Relaxed structures: IrNiGe2

Biaxial strain was applied to IrNiGe2 in the (001) plane. Positive strain is tensile. Indices refer to the conventional cell of the ordered crystal (Pmn21). The atoms and the rest of the lattice relaxed, so that the only stress is the imposed one.

IrNiGe2 (Pmn21), -2% biaxial strain in the (001) plane, relaxed in PBEsol (GPAW):
{"group": "Pmn2_1", "cell": {"a": 3.511, "b": 5.225, "c": 6.187}, "sites": [["Ge", "2a", 0, 0.4493, 0.0862], ["Ge", "2a", 0, 0.9343, 0.4173], ["Ir", "2a", 0, 0.755, 0.7986], ["Ni", "2a", 0, 0.2515, 0.6979]]}

IrNiGe2 (Pmn21), -1% biaxial strain in the (001) plane, relaxed in PBEsol (GPAW):
{"group": "Pmn2_1", "cell": {"a": 3.546, "b": 5.278, "c": 6.11}, "sites": [["Ge", "2a", 0, 0.4472, 0.088], ["Ge", "2a", 0, 0.9346, 0.415], ["Ir", "2a", 0, 0.7557, 0.8003], ["Ni", "2a", 0, 0.2523, 0.6968]]}

IrNiGe2 (Pmn21), +1% biaxial strain in the (001) plane, relaxed in PBEsol (GPAW):
{"group": "Pmn2_1", "cell": {"a": 3.618, "b": 5.385, "c": 5.967}, "sites": [["Ge", "2a", 0, 0.4437, 0.0912], ["Ge", "2a", 0, 0.9357, 0.4103], ["Ir", "2a", 0, 0.7564, 0.8033], ["Ni", "2a", 0, 0.2532, 0.6951]]}

IrNiGe2 (Pmn21), +2% biaxial strain in the (001) plane, relaxed in PBEsol (GPAW):
{"group": "Pmn2_1", "cell": {"a": 3.654, "b": 5.438, "c": 5.897}, "sites": [["Ge", "2a", 0, 0.4423, 0.093], ["Ge", "2a", 0, 0.9363, 0.4078], ["Ir", "2a", 0, 0.7566, 0.8047], ["Ni", "2a", 0, 0.2533, 0.6945]]}

IrNiGe2 (Pmn21), +2% biaxial strain in the (001) plane, other dimensions held, relaxed in PBEsol (GPAW):
{"group": "Pmn2_1", "cell": {"a": 3.654, "b": 5.438, "c": 6.038}, "sites": [["Ge", "2a", 0, 0.4462, 0.0914], ["Ge", "2a", 0, 0.9393, 0.4111], ["Ir", "2a", 0, 0.7543, 0.8008], ["Ni", "2a", 0, 0.2514, 0.6967]]}
